Crystal record: Al5InNP3As2 (Pm)

This crystal was modelled from Ga6NP3As2 (Pm; itself made from GaP by substitution) by replacing 83.3% of the Ga by Al in an ordered pattern, then replacing Ga by In.

We optimised the atoms and lattice with plane-wave r2SCAN in VASP, keeping the symmetry. For comparison we relaxed it with the hybrid HSE06 (VASP) and PBEsol (VASP).

Computing times, on virtual CPUs of a shared Intel Xeon server
Method | k-points | One run
r2SCAN (VASP) | 4×7×3 | 3.8 min on 2 CPUs
PBEsol (VASP) | 4×7×3 | 3.3 min on 1 CPU
SCAN0 (VASP) | 2×4×2 | 4.6 min on 6 CPUs
HSE06 (VASP) | 3×4×2 | 6.9 min on 16 CPUs
One run is the wall time to compute the 12-atom cell from scratch, at fixed geometry with those k-points, plus any analysis of its bands, orbitals and charges, which differs between methods. Semilocal runs correct the energies, forces and stresses of HSE06 (VASP) for a coarse k-mesh, and a single run's time leaves them out.

The formation energy's elemental references include orthorhombic P. The HSE06 k-mesh is coarse, which can put its gap about 0.05 eV off.

The crystal is monoclinic, Pm (No. 6), with a = 6.634 Å, b = 3.827 Å, c = 9.504 Å, β = 90.4°. Its sites are N 1b (0.494, 1/2, 0.270); P 1a (0.656, 0, 0.569), 1a (0.000, 0, 0.250), 1a (0.330, 0, 0.922); Al 1a (0.007, 0, 0.004), 1b (0.206, 1/2, 0.319), 1a (0.339, 0, 0.675), 1a (0.627, 0, 0.322), 1b (0.824, 1/2, 0.650); In 1b (0.504, 1/2, 0.035); As 1b (0.843, 1/2, 0.907), 1b (0.171, 1/2, 0.576).

At 0 K, PBEsol finds no imaginary vibration at the zone centre.

Property | r2SCAN | HSE06 | PBEsol
Band gap (eV) | 0.32 | 0.63 | 0.00
Formation energy (eV/atom) | −0.572 | −0.538 | −0.415
Volume per atom (Å³) | 20.11 | 20.07 | 20.05
Bulk modulus (GPa) | 87 | n/a | 83

In r2SCAN the valence edge is mainly As p and P p. SCAN0 typically makes a semiconductor's gap 0.7 eV too wide. The hybrid SCAN0 in the program VASP disagrees on the band gap, giving 1.50 eV.